Relaxed structures: TaVPt6

One point defect at a time was put into TaVPt6: V-on-Ta antisite; Pt-on-Ta antisite; Ta-on-Pt antisite (next to 8 Pt and 4 V). The perfect cell has 32 atoms. Its lattice was held, and the atoms relaxed.

TaVPt6 (P4/mmm), spin-polarized, relaxed in r2SCAN+rVV10:
{"group": "P4/mmm", "cell": {"a": 3.935, "c": 7.837}, "sites": [["Pt", "1c", 0.5, 0.5, 0], ["Pt", "1d", 0.5, 0.5, 0.5], ["Pt", "4i", 0, 0.5, 0.248], ["Ta", "1a", 0, 0, 0], ["V", "1b", 0, 0, 0.5]]}

A neutral V-on-Ta antisite in TaVPt6 (P4/mmm), 32-atom cell, spin-polarized, relaxed in r2SCAN:
{"group": "I4/mmm", "cell": {"a": 7.897, "c": 15.73}, "sites": [["Pt", "8f", 0.25, 0.25, 0.25], ["Pt", "8h", 0.2493, 0.2493, 0.5], ["Pt", "16n", 0, 0.2496, 0.3757], ["Pt", "16n", 0, 0.2511, 0.1246], ["Ta", "2b", 0, 0, 0.5], ["Ta", "4c", 0, 0.5, 0], ["V", "2a", 0, 0, 0], ["V", "4d", 0, 0.5, 0.25], ["V", "4e", 0, 0, 0.2486]]}

A neutral V-on-Ta antisite in TaVPt6 (P4/mmm), 32-atom cell, spin-polarized, relaxed in PBEsol:
{"group": "I4/mmm", "cell": {"a": 7.844, "c": 15.627}, "sites": [["Pt", "8f", 0.25, 0.25, 0.25], ["Pt", "8h", 0.2493, 0.2493, 0], ["Pt", "16n", 0, 0.2497, 0.3751], ["Pt", "16n", 0, 0.2507, 0.1256], ["Ta", "2b", 0, 0, 0.5], ["Ta", "4c", 0, 0.5, 0], ["V", "2a", 0, 0, 0], ["V", "4d", 0, 0.5, 0.25], ["V", "4e", 0, 0, 0.2486]]}

A neutral V-on-Ta antisite in TaVPt6 (P4/mmm), 32-atom cell, spin-polarized, relaxed in r2SCAN+rVV10:
{"group": "I4/mmm", "cell": {"a": 7.87, "c": 15.674}, "sites": [["Pt", "8f", 0.25, 0.25, 0.25], ["Pt", "8h", 0.2494, 0.2494, 0.5], ["Pt", "16n", 0, 0.2496, 0.3755], ["Pt", "16n", 0, 0.251, 0.1247], ["Ta", "2b", 0, 0, 0.5], ["Ta", "4c", 0, 0.5, 0], ["V", "2a", 0, 0, 0], ["V", "4d", 0, 0.5, 0.25], ["V", "4e", 0, 0, 0.2487]]}

A neutral Pt-on-Ta antisite in TaVPt6 (P4/mmm), 32-atom cell, spin-polarized, relaxed in r2SCAN:
{"group": "I4/mmm", "cell": {"a": 7.897, "c": 15.73}, "sites": [["Pt", "2a", 0, 0, 0], ["Pt", "8f", 0.25, 0.25, 0.25], ["Pt", "8h", 0.2463, 0.2463, 0.5], ["Pt", "16n", 0, 0.2496, 0.3751], ["Pt", "16n", 0, 0.2558, 0.127], ["Ta", "2b", 0, 0, 0.5], ["Ta", "4c", 0, 0.5, 0], ["V", "4d", 0, 0.5, 0.25], ["V", "4e", 0, 0, 0.2481]]}

A neutral Pt-on-Ta antisite in TaVPt6 (P4/mmm), 32-atom cell, spin-polarized, relaxed in PBEsol:
{"group": "I4/mmm", "cell": {"a": 7.844, "c": 15.627}, "sites": [["Pt", "2a", 0, 0, 0], ["Pt", "8f", 0.25, 0.25, 0.25], ["Pt", "8h", 0.2466, 0.2466, 0.5], ["Pt", "16n", 0, 0.2491, 0.3741], ["Pt", "16n", 0, 0.2557, 0.1282], ["Ta", "2b", 0, 0, 0.5], ["Ta", "4c", 0, 0.5, 0], ["V", "4d", 0, 0.5, 0.25], ["V", "4e", 0, 0, 0.2476]]}

A neutral Pt-on-Ta antisite in TaVPt6 (P4/mmm), 32-atom cell, spin-polarized, relaxed in r2SCAN+rVV10:
{"group": "I4/mmm", "cell": {"a": 7.87, "c": 15.674}, "sites": [["Pt", "2a", 0, 0, 0], ["Pt", "8f", 0.25, 0.25, 0.25], ["Pt", "8h", 0.2464, 0.2464, 0.5], ["Pt", "16n", 0, 0.2497, 0.3749], ["Pt", "16n", 0, 0.2555, 0.127], ["Ta", "2b", 0, 0, 0.5], ["Ta", "4c", 0, 0.5, 0], ["V", "4d", 0, 0.5, 0.25], ["V", "4e", 0, 0, 0.2482]]}

A neutral Ta-on-Pt antisite (next to 8 Pt and 4 V) in TaVPt6 (P4/mmm), 32-atom cell, spin-polarized, relaxed in r2SCAN:
{"group": "I4/mmm", "cell": {"a": 7.897, "c": 15.73}, "sites": [["Pt", "2a", 0, 0, 0], ["Pt", "4c", 0, 0.5, 0], ["Pt", "4d", 0, 0.5, 0.25], ["Pt", "4e", 0, 0, 0.2513], ["Pt", "16n", 0, 0.2494, 0.1274], ["Pt", "16n", 0, 0.2511, 0.3768], ["Ta", "2b", 0, 0, 0.5], ["Ta", "8f", 0.25, 0.25, 0.25], ["V", "8h", 0.2451, 0.2451, 0]]}

A neutral Ta-on-Pt antisite (next to 8 Pt and 4 V) in TaVPt6 (P4/mmm), 32-atom cell, spin-polarized, relaxed in PBEsol:
{"group": "I4/mmm", "cell": {"a": 7.844, "c": 15.627}, "sites": [["Pt", "2a", 0, 0, 0], ["Pt", "4c", 0, 0.5, 0], ["Pt", "4d", 0, 0.5, 0.25], ["Pt", "4e", 0, 0, 0.2501], ["Pt", "16n", 0, 0.2495, 0.1255], ["Pt", "16n", 0, 0.2516, 0.3767], ["Ta", "2b", 0, 0, 0.5], ["Ta", "8f", 0.25, 0.25, 0.25], ["V", "8h", 0.2499, 0.2499, 0.5]]}

A neutral Ta-on-Pt antisite (next to 8 Pt and 4 V) in TaVPt6 (P4/mmm), 32-atom cell, spin-polarized, relaxed in r2SCAN+rVV10:
{"group": "I4/mmm", "cell": {"a": 7.87, "c": 15.674}, "sites": [["Pt", "2a", 0, 0, 0], ["Pt", "4c", 0, 0.5, 0], ["Pt", "4d", 0, 0.5, 0.25], ["Pt", "4e", 0, 0, 0.2512], ["Pt", "16n", 0, 0.2494, 0.1271], ["Pt", "16n", 0, 0.2512, 0.3768], ["Ta", "2b", 0, 0, 0.5], ["Ta", "8f", 0.25, 0.25, 0.25], ["V", "8h", 0.2453, 0.2453, 0]]}
